Relaxed structures: NiCuSi

One point defect at a time was put into NiCuSi: Si vacancy; Cu-on-Ni antisite; Cu vacancy. The perfect cell has 24 atoms. Its lattice was held, and the atoms relaxed.

A neutral Si vacancy in NiCuSi (F-43m), 24-atom cell, relaxed in PBEsol (VASP):
{"group": "F-43m", "cell": {"a": 10.743}, "sites": [["Cu", "4a", 0, 0, 0], ["Cu", "4b", 0, 0, 0.5], ["Cu", "24g", 0.0018, 0.25, 0.25], ["Ni", "16e", 0.1242, 0.1242, 0.1242], ["Ni", "16e", 0.1263, 0.1263, 0.6263], ["Si", "4c", 0.25, 0.25, 0.25], ["Si", "24f", 0, 0, 0.2526]]}

A neutral Cu-on-Ni antisite in NiCuSi (F-43m), 24-atom cell, relaxed in PBEsol (VASP):
{"group": "F-43m", "cell": {"a": 10.743}, "sites": [["Cu", "4a", 0, 0, 0], ["Cu", "16e", 0.1241, 0.1241, 0.8759], ["Cu", "16e", 0.1254, 0.1254, 0.3746], ["Ni", "4b", 0, 0, 0.5], ["Ni", "24g", 0.0023, 0.25, 0.75], ["Si", "16e", 0.1241, 0.1241, 0.6241], ["Si", "16e", 0.1299, 0.1299, 0.1299]]}

A neutral Cu vacancy in NiCuSi (F-43m), 24-atom cell, relaxed in PBEsol (VASP):
23
Lattice="0 5.3715 5.3715 5.3715 0 5.3715 5.3715 5.3715 0" pbc="T T T"
Ni 0.482 0.49 0.645
Ni 2.186 2.194 0.646
Cu 4.019 4.028 0.785
Ni 2.45 0.227 2.423
Ni 0.222 2.455 2.418
Ni 5.273 2.775 2.719
Ni 2.769 5.28 2.722
Cu 4.182 0.989 4.148
Cu 7.06 3.866 4.149
Si 4.022 4.026 4.105
Cu 0.976 4.188 4.147
Si 6.706 6.714 4.065
Cu 3.861 7.072 4.147
Ni 2.668 2.677 5.224
Ni 5.372 5.381 5.224
Cu 4.021 4.027 6.658
Si 6.679 4.197 6.687
Si 4.189 6.686 6.687
Si 9.223 6.742 6.687
Si 6.735 9.231 6.687
Cu 6.707 6.713 6.764
Si 9.388 9.403 8.983
Si 6.706 6.713 9.338
